Computed properties of CuAgGa2Se4 (Aem2)

CuAgGa2Se4 was built from CuGaSe2 (I-42d) by replacing 50% of the Cu by Ag in an ordered pattern, then rearranging the Ag and Ga atoms into a pattern of space group Aem2.

The geometry is from r2SCAN (VASP, 500 eV cutoff) under symmetry constraints. Values from PBEsol (VASP) and the machine-learned potential PET-OMAD-S follow a separate relaxation.

Computing times, on virtual CPUs of a shared Intel Xeon server
Method | k-points | One run
r2SCAN (VASP) | 5×5×4 | not given
r2SCAN (GPAW) | 5×5×4 | 18 min on 8 CPUs
PBEsol (VASP) | 5×5×4 | not given
HSE06 (VASP) | 6×6×4 | not given
PET-OMAD-S | n/a | under 1 s on 1 CPU
One run is the wall time to compute the 16-atom cell from scratch, at fixed geometry with those k-points, plus any analysis of its bands, orbitals and charges, which differs between methods. HSE06 (VASP) takes its exact exchange from every second k-point along each axis.

The density of states is a broadened average over interpolated bands, and can be 20% or more from the value at the Fermi level itself.

The crystal is orthorhombic (Aem2). Its primitive cell in POSCAR format:
CuAgGa2Se4
1.0
-2.8419 2.8419 5.7575
2.8419 -2.8419 5.7575
5.7449 5.7449 0
Ag Ga Cu Se
2 4 2 8
Direct
0.5045 0.0045 0.25
0.0045 0.5045 0.25
0.9892 0.4892 0.75
0.4892 0.9892 0.75
0.5008 0.5008 0.0035
0.0008 0.0008 0.4965
0.0001 0.0001 0.9923
0.5001 0.5001 0.5077
0.3973 0.3973 0.2516
0.8706 0.8706 0.7509
0.8664 0.3711 0.5099
0.3664 0.8711 0.9901
0.8973 0.8973 0.2484
0.3706 0.3706 0.7491
0.8711 0.3664 0.9901
0.3711 0.8664 0.5099

Property | r2SCAN | PBEsol | PET-OMAD-S
Formation energy (eV/atom) | −0.508 | −0.393 | −0.391
Volume per atom (Å³) | 23.50 | 23.06 | 23.03
Bulk modulus (GPa) | n/a | n/a | 60
Density of states within 0.4 eV of E_F (states/eV per atom) | 0.05 | 0.06 | n/a

It has no band gap in r2SCAN, and the states at the Fermi level are mainly Se p and Ag d.

At 0 K, PET-OMAD-S finds no imaginary vibration in a supercell of 64 atoms. In r2SCAN another ordering, of space group C2, lies 40 meV/atom lower.